Computed properties of Ti3InGa2 (P4/mmm)

Ti3InGa2 was built from Ti3InAl2 (P4/mmm) by replacing Al by Ga.

Our DFT code relaxed the cell in r2SCAN, with our DFT code's soft PAW datasets, plane waves to 500 eV, Gaussian smearing of 0.1 eV. A copy was also relaxed with PBEsol (our DFT code).

Computing times, on virtual CPUs of a shared AMD EPYC server
Method | k-points | One run
r2SCAN (our DFT code) | 13×13×3 | 33 s on 1 CPU
PBEsol (our DFT code) | 13×13×3 | 18 s on 1 CPU
rSCAN (GPAW) | 13×13×3 | not given
HSE06 (our DFT code) | 11×11×3 | 31 s on 4 CPUs
HISS (our DFT code) | 11×11×3 | 29 s on 4 CPUs
One run is the wall time to compute the 6-atom cell from scratch, at fixed geometry with those k-points, plus any analysis of its bands, orbitals and charges, which differs between methods.

The plasma energy is the unscreened one, from the bands' slopes on the Fermi surface, which was sampled on a fine grid of its own, and not on the k-mesh. It is not the plasmon's energy, which is shifted by transitions between bands. Among metals that have been measured, Drude fits to optical data mostly come within 10% of such values for simple and noble metals. They are up to about 40% lower for transition metals and their compounds, and lower still for strongly correlated ones. The mean over directions is a root mean square, and can be far from the value in any one direction: here the values in the basal plane and along c differ by a factor of up to 2.1. The resistivity is only the part that phonons cause in a perfect, ordered crystal, by the Boltzmann equation with harmonic phonons and no thermal expansion. In tests, half of 74 compounds measured 1.1 to 2 times r2SCAN's value, or 1.2 to 2.1 times PBEsol's, in part from their defects. A quarter measured more, carbides often several times as much, and a few about a third less than was computed. The mean over directions is the inverse of the mean conductivity, and is near a polycrystal's value.

Formation energy (eV/atom): r2SCAN gives −0.439, PBEsol gives −0.424
Volume per atom (Å³): r2SCAN gives 16.61, PBEsol gives 16.22
Resistivity from phonons at 300 K (mean over directions), in μΩ cm: r2SCAN gives 16.4, PBEsol gives 17.2
Drude plasma energy (mean over directions), in eV: r2SCAN gives 4.18, PBEsol gives 4.23

It has no band gap in r2SCAN, and the states at the Fermi level are mainly Ti d. It has none in HSE06 or HISS either.

At 0 K, r2SCAN finds no imaginary vibration in a supercell of 300 atoms.

The crystal is tetragonal (P4/mmm). Its primitive cell in POSCAR format:
Ti3InGa2
1.0
2.8778 0 0
0 2.8778 0
0 0 12.0346
Ga Ti In
2 3 1
Direct
0.5 0.5 0.1582
0.5 0.5 0.8418
0 0 0
0 0 0.313
0 0 0.687
0.5 0.5 0.5